Computed properties of Hg2InGa3Se8 (C2)

Hg2InGa3Se8 was derived from HgIn2Se4 (I-4) by replacing 75% of the In by Ga in an ordered pattern.

Method
VASP relaxed the cell in r2SCAN, with PBE PAW potentials (Ga_d, Se, In_d, Hg), a 450 eV cutoff, Gaussian smearing of 0.02 eV. That geometry also served for the hybrid PBE0@PBE (GPAW). A copy was also relaxed with PBEsol (VASP).

Computing times, on virtual CPUs of a shared server
Method | k-points | One run
r2SCAN (VASP) | 4×4×3 | not given
PBEsol (VASP) | 4×4×3 | not given
mBJ (VASP) | 4×4×3 | not given
PBE0@PBE (GPAW) | 2×2×2 | 73 s on 4 CPUs
One run is the wall time to compute the 14-atom cell from scratch, at fixed geometry with those k-points, plus any analysis of its bands, orbitals and charges, which differs between methods.

Spin-orbit coupling is left out of the properties listed below, though the crystal holds Hg.

Properties
Method | Band gap (eV) | Formation energy (eV/atom) | Volume per atom (Å³) | Harmonic-mean electron mass (m_e)
r2SCAN | 1.25 | −0.594 | 27.14 | 0.136
PBE0@PBE | 2.33 | n/a | n/a | n/a
PBEsol | 0.77 | −0.468 | 26.26 | 0.095

In r2SCAN the gap is direct in this ordered cell; the valence edge is mainly Se p; the conduction edge is mainly Se p, Se s and Hg s.

Stability
At 0 K, the machine-learned potential PET-OMat-S finds no imaginary vibration in a supercell of 56 atoms. Its r2SCAN energy of mixing from HgIn2Se4 and HgGa2Se4 in the I-4 structure is +4 meV/atom.

Structure
data_Hg2InGa3Se8
_symmetry_space_group_name_H-M 'C2'
_symmetry_Int_Tables_number 5
_cell_length_a 8.315
_cell_length_b 10.976
_cell_length_c 8.328
_cell_angle_alpha 90
_cell_angle_beta 90.02
_cell_angle_gamma 90
loop_
_atom_site_label
_atom_site_fract_x
_atom_site_fract_y
_atom_site_fract_z
Se1 0.0094 0.3553 0.755
Se2 0.4983 0.3618 0.2694
Se3 0.2442 0.6481 0.0015
Se4 0.2308 0.1349 0.5051
Ga1 0.245 0.2499 0.2562
In1 0 0.501 0
Ga2 0 0.9983 0.5
Hg1 0 0.9986 0
Hg2 0 0.502 0.5